Relaxed structures: RhFeNi2O6

One point defect at a time was put into RhFeNi2O6: Ni vacancy (site 1 of 2); Fe-on-Rh antisite; Ni-on-Rh antisite. The perfect cell has 40 atoms. Its lattice was held, and the atoms relaxed.

RhFeNi2O6 (R3), spin-polarized, relaxed in r2SCAN:
{"group": "R3", "cell": {"a": 4.985, "c": 13.557}, "sites": [["Fe", "3a", 0, 0, 0.7942], ["Ni", "3a", 0, 0, 0.5037], ["Ni", "3a", 0, 0, 0.9953], ["O", "9b", 0.0002, 0.3038, 0.9018], ["O", "9b", 0.0287, 0.6729, 0.0675], ["Rh", "3a", 0, 0, 0.3049]]}

RhFeNi2O6 (R3), spin-polarized, relaxed in PBEsol (doubtful):
{"group": "R3", "cell": {"a": 4.902, "c": 13.214}, "sites": [["Fe", "3a", 0, 0, 0.199], ["Ni", "3a", 0, 0, 0.0025], ["Ni", "3a", 0, 0, 0.4966], ["O", "9b", 0.003, 0.2956, 0.1013], ["O", "9b", 0.017, 0.6722, 0.2653], ["Rh", "3a", 0, 0, 0.6961]]}

A neutral Ni vacancy (site 1 of 2) in RhFeNi2O6 (R3), 40-atom cell, spin-polarized, relaxed in r2SCAN:
{"group": "R3", "cell": {"a": 9.971, "c": 13.557}, "sites": [["Fe", "3a", 0, 0, 0.1841], ["Fe", "9b", 0.1661, 0.3373, 0.5391], ["Ni", "3a", 0, 0, 0.4974], ["Ni", "9b", 0.0005, 0.5013, 0.5008], ["Ni", "9b", 0.0024, 0.4994, 0.0024], ["O", "9b", 0.0005, 0.655, 0.6006], ["O", "9b", 0.0111, 0.3336, 0.4312], ["O", "9b", 0.0145, 0.8322, 0.4328], ["O", "9b", 0.0198, 0.1915, 0.9273], ["O", "9b", 0.1539, 0.0021, 0.5989], ["O", "9b", 0.1624, 0.1593, 0.1046], ["O", "9b", 0.1658, 0.6805, 0.4331], ["O", "9b", 0.1691, 0.4852, 0.931], ["Rh", "3a", 0, 0, 0.6965], ["Rh", "9b", 0.0057, 0.5051, 0.6966]]}

A neutral Ni vacancy (site 1 of 2) in RhFeNi2O6 (R3), 40-atom cell, spin-polarized, relaxed in PBEsol (doubtful):
{"group": "R3", "cell": {"a": 9.803, "c": 13.214}, "sites": [["Fe", "3a", 0, 0, 0.188], ["Fe", "9b", 0.0004, 0.4957, 0.1997], ["Ni", "3a", 0, 0, 0.4933], ["Ni", "9b", 0.0006, 0.5009, 0.5031], ["Ni", "9b", 0.1663, 0.8329, 0.3339], ["O", "9b", 0.0013, 0.1589, 0.5976], ["O", "9b", 0.0028, 0.6789, 0.9322], ["O", "9b", 0.0091, 0.1861, 0.9263], ["O", "9b", 0.0168, 0.3357, 0.434], ["O", "9b", 0.0186, 0.8307, 0.4336], ["O", "9b", 0.1556, 0.1502, 0.1069], ["O", "9b", 0.1647, 0.6841, 0.4361], ["O", "9b", 0.1706, 0.4908, 0.9303], ["Rh", "3a", 0, 0, 0.6967], ["Rh", "9b", 0.0105, 0.5063, 0.6983]]}

A neutral Fe-on-Rh antisite in RhFeNi2O6 (R3), 40-atom cell, spin-polarized, relaxed in r2SCAN:
{"group": "R3", "cell": {"a": 9.971, "c": 13.557}, "sites": [["Fe", "3a", 0, 0, 0.2058], ["Fe", "3a", 0, 0, 0.7043], ["Fe", "9b", 0.0025, 0.5016, 0.2056], ["Ni", "3a", 0, 0, 0.0039], ["Ni", "3a", 0, 0, 0.5012], ["Ni", "9b", 0.1667, 0.8322, 0.8297], ["Ni", "9b", 0.1669, 0.336, 0.3371], ["O", "9b", 0.0007, 0.8487, 0.098], ["O", "9b", 0.0143, 0.3344, 0.4304], ["O", "9b", 0.0143, 0.1788, 0.932], ["O", "9b", 0.0145, 0.8347, 0.4317], ["O", "9b", 0.0157, 0.678, 0.9328], ["O", "9b", 0.1541, 0.0024, 0.5975], ["O", "9b", 0.1618, 0.4859, 0.9321], ["O", "9b", 0.1655, 0.6828, 0.4315], ["Rh", "9b", 0.1664, 0.3337, 0.0285]]}

A neutral Fe-on-Rh antisite in RhFeNi2O6 (R3), 40-atom cell, spin-polarized, relaxed in PBEsol (doubtful):
{"group": "R3", "cell": {"a": 9.803, "c": 13.214}, "sites": [["Fe", "3a", 0, 0, 0.1997], ["Fe", "3a", 0, 0, 0.6965], ["Fe", "9b", 0.0004, 0.4999, 0.1989], ["Ni", "3a", 0, 0, 0.0029], ["Ni", "3a", 0, 0, 0.5012], ["Ni", "9b", 0.0035, 0.5028, 0.4952], ["Ni", "9b", 0.168, 0.3369, 0.3351], ["O", "9b", 0.0043, 0.6618, 0.5977], ["O", "9b", 0.0064, 0.1759, 0.9323], ["O", "9b", 0.0079, 0.1578, 0.6009], ["O", "9b", 0.0194, 0.334, 0.4353], ["O", "9b", 0.0209, 0.8347, 0.4354], ["O", "9b", 0.1485, 0.1466, 0.1013], ["O", "9b", 0.1692, 0.4944, 0.932], ["O", "9b", 0.176, 0.1571, 0.7651], ["Rh", "9b", 0.1666, 0.8327, 0.0294]]}

A neutral Ni-on-Rh antisite in RhFeNi2O6 (R3), 40-atom cell, spin-polarized, relaxed in r2SCAN:
{"group": "R3", "cell": {"a": 9.971, "c": 13.557}, "sites": [["Fe", "3a", 0, 0, 0.2054], ["Fe", "9b", 0.0007, 0.5011, 0.2057], ["Ni", "3a", 0, 0, 0.0034], ["Ni", "3a", 0, 0, 0.5014], ["Ni", "3a", 0, 0, 0.6971], ["Ni", "9b", 0.0015, 0.5024, 0.4945], ["Ni", "9b", 0.1667, 0.3367, 0.3388], ["O", "9b", 0.0002, 0.3479, 0.0968], ["O", "9b", 0.0003, 0.1538, 0.6001], ["O", "9b", 0.0139, 0.675, 0.9336], ["O", "9b", 0.0154, 0.8341, 0.432], ["O", "9b", 0.0158, 0.1799, 0.9312], ["O", "9b", 0.1523, 0.1523, 0.0977], ["O", "9b", 0.161, 0.4875, 0.9331], ["O", "9b", 0.1701, 0.6875, 0.4316], ["Rh", "9b", 0.167, 0.8328, 0.028]]}

A neutral Ni-on-Rh antisite in RhFeNi2O6 (R3), 40-atom cell, spin-polarized, relaxed in PBEsol (doubtful):
{"group": "R3", "cell": {"a": 9.803, "c": 13.214}, "sites": [["Fe", "3a", 0, 0, 0.199], ["Fe", "9b", 0.0006, 0.5007, 0.199], ["Ni", "3a", 0, 0, 0.0024], ["Ni", "3a", 0, 0, 0.504], ["Ni", "3a", 0, 0, 0.7016], ["Ni", "9b", 0.0015, 0.5024, 0.4956], ["Ni", "9b", 0.1673, 0.3359, 0.3346], ["O", "9b", 0.0028, 0.6609, 0.5985], ["O", "9b", 0.0069, 0.1758, 0.9319], ["O", "9b", 0.0079, 0.1611, 0.5979], ["O", "9b", 0.0199, 0.8362, 0.4355], ["O", "9b", 0.0205, 0.3357, 0.4338], ["O", "9b", 0.1478, 0.1466, 0.1012], ["O", "9b", 0.1688, 0.4939, 0.9314], ["O", "9b", 0.1688, 0.6883, 0.4339], ["Rh", "9b", 0.1671, 0.3342, 0.0296]]}
